Monoclinic Cr2SeO5 from first principles

The starting structure is that of Cu2SO5 (C2/m), with Cu replaced by Cr, and S replaced by Se.

Method
VASP relaxed the atoms and the lattice in PBE+U, with PBE PAW potentials (O, Cr_pv, Se), a 520 eV cutoff, Gaussian smearing of 0.05 eV, U = 3.7 eV on Cr d and 4×4×3 k-points along the computed cell's own vectors. r2SCAN was run once at that geometry, with no U, from the same starting spins. Its potential for Cr has the 3p shell in the core. The spins are collinear and spin–orbit coupling is left out, so no moment has an orbital part. An atom's moment is the part within a sphere round it, so the atoms' moments needn't add up to the cell's. In a test, such moments on V to Ni lay typically 0.2 to 0.4 μB from measured ordered moments. In a test, a search of spin orders like the one below ended with antiparallel spins for three in four known antiferromagnets, and with parallel ones for seven in eight ferromagnets.

Computing times, on virtual CPUs of a shared Intel Xeon server
Method | k-points | Work | Runs | Total CPU time
PBE+U (VASP) | 4×4×3 | 1 cell of 16 atoms, relaxed | 8 | 74 min
r2SCAN (VASP) | 4×4×3 | 1 cell of 16 atoms, fixed geometry | 1 | 24 min
A total includes any relaxation, mostly from another method's geometry, and further runs for band edges, spin states, other properties or references, whose cells and meshes can differ.

The PBE+U formation energy is against the pure elements, each relaxed by the same method but with no U on Cr. It includes the fitted corrections of Wang et al. (2021) that the Materials Project uses: −0.687 eV for each O and −1.999 eV for each Cr. In a test on known compounds, such values lay typically 0.05 eV per atom from measured enthalpies, and over 0.18 in one case of ten. It doesn't show whether the crystal is stable against other compounds.

Structure
The crystal is monoclinic, C2/m (No. 12), with a = 9.927 Å, b = 6.816 Å, c = 8.169 Å, β = 121.5°. These and the sites are of the conventional cell, and the computed one has 16 atoms.

Element | Site | Position | Spin moment in PBE+U (μB) | Spin moment in r2SCAN (μB)
O | 8j | 0.4836, 0.2031, 0.2417 | 0.00 | 0.00
O | 4i | 0.1515, 0, 0.0268 | 0.00 | 0.01
O | 4i | 0.7049, 0, 0.2000 | 0.00 | −0.01
O | 4i | 0.2918, 0, 0.4528 | −0.01 | −0.02
Cr | 4i | 0.0649, 0, 0.2152 | 3.70 | 3.66
Cr | 4e | 1/4, 1/4, 0 | −3.71 | −3.65
Se | 4i | 0.6011, 0, 0.3082 | 0.00 | 0.00

Results
Property | Method and value
Net spin moment of the 16-atom cell | PBE+U gives 0.00 μB, r2SCAN gives 0.00 μB
Formation energy | PBE+U gives −1.557 eV/atom
Volume | PBE+U gives 14.72 Å³ per atom

In PBE+U the state given has antiparallel spins that cancel, and a gap at the computed k-points. Its spins started with sizes of 4 μB on Cr. The crystal was first relaxed from a start with parallel spins, and two other patterns of signs were then tried at that geometry. The lower lay 10 meV per atom of Cr below the first state, so it was relaxed in its turn and is the one given. The first had parallel spins, with a net moment of 16.00 μB for this cell. An order that wasn't tried may lie lower. The relaxation kept the symmetry of the atoms and their starting spins. Any distortions of under 0.02 Å were then averaged out.